Relaxed structures: NaH

Hydrostatic pressure was applied to NaH. The atoms and the lattice relaxed at each pressure.

NaH (Fm-3m), at 3 GPa, relaxed in PBEsol (VASP):
{"group": "Fm-3m", "cell": {"a": 4.631}, "sites": [["H", "4b", 0, 0, 0.5], ["Na", "4a", 0, 0, 0]]}

NaH (Fm-3m), at 3 GPa, relaxed in PBE (Quantum ESPRESSO):
{"group": "Fm-3m", "cell": {"a": 4.667}, "sites": [["H", "4b", 0, 0, 0.5], ["Na", "4a", 0, 0, 0]]}

NaH (Fm-3m), at 3 GPa, relaxed in r2SCAN (GPAW):
{"group": "Fm-3m", "cell": {"a": 4.637}, "sites": [["H", "4b", 0, 0, 0.5], ["Na", "4a", 0, 0, 0]]}

NaH (Fm-3m), at 6 GPa, relaxed in PBEsol (VASP):
{"group": "Fm-3m", "cell": {"a": 4.516}, "sites": [["H", "4b", 0, 0, 0.5], ["Na", "4a", 0, 0, 0]]}

NaH (Fm-3m), at 6 GPa, relaxed in PBE (Quantum ESPRESSO):
{"group": "Fm-3m", "cell": {"a": 4.549}, "sites": [["H", "4b", 0, 0, 0.5], ["Na", "4a", 0, 0, 0]]}

NaH (Fm-3m), at 6 GPa, relaxed in r2SCAN (GPAW):
{"group": "Fm-3m", "cell": {"a": 4.523}, "sites": [["H", "4b", 0, 0, 0.5], ["Na", "4a", 0, 0, 0]]}

NaH (Fm-3m), at 12 GPa, relaxed in PBEsol (VASP):
{"group": "Fm-3m", "cell": {"a": 4.352}, "sites": [["H", "4b", 0, 0, 0.5], ["Na", "4a", 0, 0, 0]]}

NaH (Fm-3m), at 12 GPa, relaxed in PBE (Quantum ESPRESSO):
{"group": "Fm-3m", "cell": {"a": 4.381}, "sites": [["H", "4b", 0, 0, 0.5], ["Na", "4a", 0, 0, 0]]}

NaH (Fm-3m), at 12 GPa, relaxed in r2SCAN (GPAW):
{"group": "Fm-3m", "cell": {"a": 4.361}, "sites": [["H", "4b", 0, 0, 0.5], ["Na", "4a", 0, 0, 0]]}
